Relaxed structures: Cu3Al

Biaxial strain was applied to Cu3Al in the (110) plane. Positive strain is tensile. The atoms and the rest of the lattice relaxed, so that the only stress is the imposed one.

Cu3Al (Fm-3m), relaxed in r2SCAN (VASP):
{"group": "Fm-3m", "cell": {"a": 5.784}, "sites": [["Al", "4b", 0, 0, 0.5], ["Cu", "4a", 0, 0, 0], ["Cu", "8c", 0.25, 0.25, 0.25]]}

Cu3Al (Fm-3m), relaxed in SCAN+rVV10 (VASP):
{"group": "Fm-3m", "cell": {"a": 5.731}, "sites": [["Al", "4b", 0, 0, 0.5], ["Cu", "4a", 0, 0, 0], ["Cu", "8c", 0.25, 0.25, 0.25]]}

Cu3Al (Fm-3m), relaxed in WC (SIESTA):
{"group": "Fm-3m", "cell": {"a": 5.766}, "sites": [["Al", "4b", 0, 0, 0.5], ["Cu", "4a", 0, 0, 0], ["Cu", "8c", 0.25, 0.25, 0.25]]}

Cu3Al (Fm-3m), -1.5% biaxial strain in the (110) plane, relaxed in r2SCAN (VASP):
{"group": "Immm", "cell": {"a": 4.029, "b": 4.13, "c": 5.697}, "sites": [["Al", "2c", 0, 0, 0.5], ["Cu", "2a", 0, 0, 0], ["Cu", "4j", 0, 0.5, 0.25]]}

Cu3Al (Fm-3m), -1.5% biaxial strain in the (110) plane, relaxed in PBEsol (VASP):
{"group": "Immm", "cell": {"a": 4.021, "b": 4.123, "c": 5.687}, "sites": [["Al", "2c", 0, 0, 0.5], ["Cu", "2a", 0, 0, 0], ["Cu", "4j", 0, 0.5, 0.25]]}

Cu3Al (Fm-3m), -1.5% biaxial strain in the (110) plane, relaxed in SCAN+rVV10 (VASP):
{"group": "Immm", "cell": {"a": 3.992, "b": 4.094, "c": 5.645}, "sites": [["Al", "2c", 0, 0, 0.5], ["Cu", "2a", 0, 0, 0], ["Cu", "4j", 0, 0.5, 0.2499]]}

Cu3Al (Fm-3m), -1.5% biaxial strain in the (110) plane, relaxed in WC (SIESTA):
{"group": "Immm", "cell": {"a": 4.016, "b": 4.115, "c": 5.679}, "sites": [["Al", "2c", 0, 0, 0.5], ["Cu", "2a", 0, 0, 0], ["Cu", "4j", 0, 0.5, 0.2501]]}

Cu3Al (Fm-3m), -0.75% biaxial strain in the (110) plane, relaxed in r2SCAN (VASP):
{"group": "Immm", "cell": {"a": 4.059, "b": 4.11, "c": 5.741}, "sites": [["Al", "2c", 0, 0, 0.5], ["Cu", "2a", 0, 0, 0], ["Cu", "4j", 0, 0.5, 0.2501]]}

Cu3Al (Fm-3m), -0.75% biaxial strain in the (110) plane, relaxed in PBEsol (VASP):
{"group": "Immm", "cell": {"a": 4.052, "b": 4.102, "c": 5.73}, "sites": [["Al", "2c", 0, 0, 0.5], ["Cu", "2a", 0, 0, 0], ["Cu", "4j", 0, 0.5, 0.25]]}

Cu3Al (Fm-3m), -0.75% biaxial strain in the (110) plane, relaxed in SCAN+rVV10 (VASP):
{"group": "Immm", "cell": {"a": 4.022, "b": 4.071, "c": 5.688}, "sites": [["Al", "2c", 0, 0, 0.5], ["Cu", "2a", 0, 0, 0], ["Cu", "4j", 0, 0.5, 0.25]]}

Cu3Al (Fm-3m), -0.75% biaxial strain in the (110) plane, relaxed in WC (SIESTA):
{"group": "Immm", "cell": {"a": 4.046, "b": 4.095, "c": 5.722}, "sites": [["Al", "2c", 0, 0, 0.5], ["Cu", "2a", 0, 0, 0], ["Cu", "4j", 0, 0.5, 0.2503]]}

Cu3Al (Fm-3m), +0.75% biaxial strain in the (110) plane, relaxed in r2SCAN (VASP):
{"group": "Immm", "cell": {"a": 4.071, "b": 4.121, "c": 5.828}, "sites": [["Al", "2c", 0, 0, 0.5], ["Cu", "2a", 0, 0, 0], ["Cu", "4j", 0, 0.5, 0.2501]]}

Cu3Al (Fm-3m), +0.75% biaxial strain in the (110) plane, relaxed in PBEsol (VASP):
{"group": "Immm", "cell": {"a": 4.064, "b": 4.113, "c": 5.817}, "sites": [["Al", "2c", 0, 0, 0.5], ["Cu", "2a", 0, 0, 0], ["Cu", "4j", 0, 0.5, 0.2501]]}

Cu3Al (Fm-3m), +0.75% biaxial strain in the (110) plane, relaxed in SCAN+rVV10 (VASP):
{"group": "Immm", "cell": {"a": 4.031, "b": 4.083, "c": 5.774}, "sites": [["Al", "2c", 0, 0, 0.5], ["Cu", "2a", 0, 0, 0], ["Cu", "4j", 0, 0.5, 0.2514]]}

Cu3Al (Fm-3m), +0.75% biaxial strain in the (110) plane, relaxed in WC (SIESTA):
{"group": "Immm", "cell": {"a": 4.059, "b": 4.108, "c": 5.809}, "sites": [["Al", "2c", 0, 0, 0.5], ["Cu", "2a", 0, 0, 0], ["Cu", "4j", 0, 0.5, 0.2499]]}

Cu3Al (Fm-3m), +1.5% biaxial strain in the (110) plane, relaxed in r2SCAN (VASP):
{"group": "Immm", "cell": {"a": 4.053, "b": 4.151, "c": 5.871}, "sites": [["Al", "2c", 0, 0, 0.5], ["Cu", "2a", 0, 0, 0], ["Cu", "4j", 0, 0.5, 0.2501]]}

Cu3Al (Fm-3m), +1.5% biaxial strain in the (110) plane, relaxed in PBEsol (VASP):
{"group": "Immm", "cell": {"a": 4.045, "b": 4.144, "c": 5.86}, "sites": [["Al", "2c", 0, 0, 0.5], ["Cu", "2a", 0, 0, 0], ["Cu", "4j", 0, 0.5, 0.2501]]}

Cu3Al (Fm-3m), +1.5% biaxial strain in the (110) plane, relaxed in SCAN+rVV10 (VASP):
{"group": "Immm", "cell": {"a": 4.011, "b": 4.113, "c": 5.817}, "sites": [["Al", "2c", 0, 0, 0.5], ["Cu", "2a", 0, 0, 0], ["Cu", "4j", 0, 0.5, 0.2499]]}

Cu3Al (Fm-3m), +1.5% biaxial strain in the (110) plane, relaxed in WC (SIESTA):
{"group": "Immm", "cell": {"a": 4.04, "b": 4.138, "c": 5.852}, "sites": [["Al", "2c", 0, 0, 0.5], ["Cu", "2a", 0, 0, 0], ["Cu", "4j", 0, 0.5, 0.2498]]}

Cu3Al (Fm-3m), +1.5% biaxial strain in the (110) plane, other dimensions held, relaxed in r2SCAN (VASP):
{"group": "Immm", "cell": {"a": 4.09, "b": 4.151, "c": 5.871}, "sites": [["Al", "2c", 0, 0, 0.5], ["Cu", "2a", 0, 0, 0], ["Cu", "4j", 0, 0.5, 0.2501]]}

Cu3Al (Fm-3m), +1.5% biaxial strain in the (110) plane, other dimensions held, relaxed in PBEsol (VASP):
{"group": "Immm", "cell": {"a": 4.082, "b": 4.144, "c": 5.86}, "sites": [["Al", "2c", 0, 0, 0.5], ["Cu", "2a", 0, 0, 0], ["Cu", "4j", 0, 0.5, 0.2501]]}

Cu3Al (Fm-3m), +1.5% biaxial strain in the (110) plane, other dimensions held, relaxed in SCAN+rVV10 (VASP):
{"group": "Immm", "cell": {"a": 4.052, "b": 4.113, "c": 5.817}, "sites": [["Al", "2c", 0, 0, 0.5], ["Cu", "2a", 0, 0, 0], ["Cu", "4j", 0, 0.5, 0.2497]]}

Cu3Al (Fm-3m), +1.5% biaxial strain in the (110) plane, other dimensions held, relaxed in WC (SIESTA):
{"group": "Immm", "cell": {"a": 4.077, "b": 4.138, "c": 5.852}, "sites": [["Al", "2c", 0, 0, 0.5], ["Cu", "2a", 0, 0, 0], ["Cu", "4j", 0, 0.5, 0.2499]]}
